Relaxed structures: Hf3ZrN4

One point defect at a time was put into Hf3ZrN4: Hf-on-Zr antisite; Hf vacancy (site 1 of 2); C interstitial. The perfect cell has 40 atoms. Its lattice was held, and the atoms relaxed.

Hf3ZrN4 (Cm), relaxed in PBE:
{"group": "Cm", "cell": {"a": 6.335, "b": 10.926, "c": 3.167, "beta": 120.0}, "sites": [["Hf", "2a", 0.3331, 0.5, 0.3326], ["Hf", "4b", 0.1664, 0.2495, 0.667], ["N", "4b", 0.003, 0.3737, 0.003], ["N", "4b", 0.497, 0.3747, 0.997], ["Zr", "2a", 0.334, 0, 0.3335]]}

A neutral Hf-on-Zr antisite in Hf3ZrN4 (Cm), 40-atom cell, relaxed in PBE:
40
Lattice="4.7509 -5.463 2.7435 -4.7509 -5.463 -2.7435 6.3345 0 -5.4869" pbc="T T T"
Zr 1.585 -5.463 -6.398
Zr 4.751 -5.463 -6.396
N 3.168 -6.842 -5.47
N 6.336 -6.842 -5.469
N 3.168 -4.084 -5.47
N 6.336 -4.085 -5.469
Hf 1.583 -8.199 -4.574
Hf 4.75 -8.198 -4.571
Hf 1.583 -2.727 -4.574
Hf 4.75 -2.728 -4.571
Hf -3.168 -5.463 -3.659
Hf 0 -5.463 -3.66
Hf 3.168 -5.463 -3.658
Hf 6.338 -5.463 -3.659
N -1.585 -6.833 -2.761
N 1.582 -6.833 -2.761
N 7.921 -6.832 -2.761
N -1.585 -4.093 -2.761
N 1.582 -4.093 -2.761
N 7.921 -4.094 -2.761
N 1.569 -9.554 -2.735
N 4.75 -9.545 -2.727
N 4.75 -6.825 -2.743
N 4.75 -4.101 -2.743
N 1.569 -1.372 -2.735
N 4.75 -1.381 -2.727
Hf -0.002 -8.189 -1.829
Hf 3.163 -8.191 -1.832
Hf -0.002 -2.737 -1.829
Hf 3.163 -2.735 -1.832
Zr 1.586 -5.463 -0.912
Hf 4.753 -5.463 -0.911
Zr 7.919 -5.463 -0.914
N 0 -9.556 -0.015
N 3.182 -6.836 0.007
N 3.182 -4.09 0.007
N 0 -1.37 -0.015
Hf 1.585 -8.198 0.913
Hf 1.585 -2.728 0.913
Hf 3.171 -5.463 1.827

A neutral Hf vacancy (site 1 of 2) in Hf3ZrN4 (Cm), 40-atom cell, relaxed in PBE:
39
Lattice="4.7509 -5.463 2.7435 -4.7509 -5.463 -2.7435 6.3345 0 -5.4869" pbc="T T T"
Zr 1.612 -5.488 -6.41
Zr 4.756 -5.486 -6.375
N 3.171 -4.092 -5.462
N 6.34 -4.08 -5.473
N 3.177 -6.863 -5.429
Hf 1.55 -2.73 -4.608
Hf 4.737 -2.73 -4.566
Hf 7.918 -2.728 -4.568
Hf 1.571 -8.2 -4.501
Hf 4.774 -8.202 -4.518
Hf -3.139 -5.418 -3.685
Hf -0.054 -5.397 -3.693
Hf 6.364 -5.443 -3.668
Hf 3.16 -5.511 -3.622
Hf 9.506 -5.44 -3.633
N 1.488 -9.597 -2.777
N 4.839 -9.585 -2.787
N 1.489 -6.778 -2.811
N 4.839 -6.792 -2.822
N 7.922 -6.827 -2.754
N 1.542 -4.076 -2.785
N 4.752 -4.087 -2.765
N 1.542 -1.396 -2.753
N -1.594 -6.841 -2.746
N -1.591 -4.133 -2.667
N 7.926 -4.076 -2.723
N 4.752 -1.386 -2.736
Hf 0.055 -8.19 -1.872
Hf -0.05 -2.734 -1.844
Hf 3.151 -2.732 -1.833
Zr 1.61 -5.499 -0.937
Zr 4.698 -5.527 -0.946
Zr 7.91 -5.425 -0.878
N 0.037 -9.549 -0.026
N 0.036 -6.853 0.006
N 3.161 -4.074 0.03
N 0.007 -1.371 -0.019
N 3.161 -6.797 0.114
Hf 1.646 -8.198 0.887

A neutral C interstitial in Hf3ZrN4 (Cm), 40-atom cell, relaxed in PBE:
41
Lattice="4.7509 -5.463 2.7435 -4.7509 -5.463 -2.7435 6.3345 0 -5.4869" pbc="T T T"
Zr 4.742 -5.454 -6.4
Zr 1.544 -5.421 -6.406
N 3.132 -6.758 -5.691
N 6.279 -9.532 -5.471
N 3.137 -4.051 -5.472
N 6.302 -4.078 -5.467
N 6.301 -1.346 -5.495
N 6.282 -6.843 -5.425
Hf 4.704 -2.685 -4.596
Hf 7.884 -2.72 -4.586
Hf 7.856 -8.185 -4.539
Hf 4.607 -8.103 -4.491
Hf 1.568 -2.716 -4.53
Hf -0.028 -5.474 -3.655
Hf 3.147 -5.394 -3.67
Hf -3.206 -5.464 -3.645
Hf 6.323 -5.439 -3.647
Hf 9.473 -5.44 -3.634
N 2.779 -7.449 -3.432
C 1.628 -6.863 -2.782
N -1.614 -6.832 -2.759
N 7.89 -6.796 -2.75
N 4.675 -4.099 -2.78
N 4.699 -1.358 -2.753
N 1.528 -9.578 -2.675
N 4.716 -9.522 -2.701
N -1.616 -4.126 -2.675
N 1.559 -4.066 -2.732
N 7.889 -4.06 -2.741
N 1.559 -1.367 -2.692
N 4.925 -6.747 -2.625
Hf 6.194 -2.749 -1.975
Hf -0.022 -8.19 -1.802
Hf -0.008 -2.73 -1.787
Hf 3.121 -2.733 -1.81
Hf 3.202 -8.223 -1.629
Zr 1.565 -5.465 -0.883
Zr 4.727 -5.46 -0.876
Zr 7.878 -5.456 -0.877
N 3.14 -4.08 0.027
N 3.15 -6.837 0.087
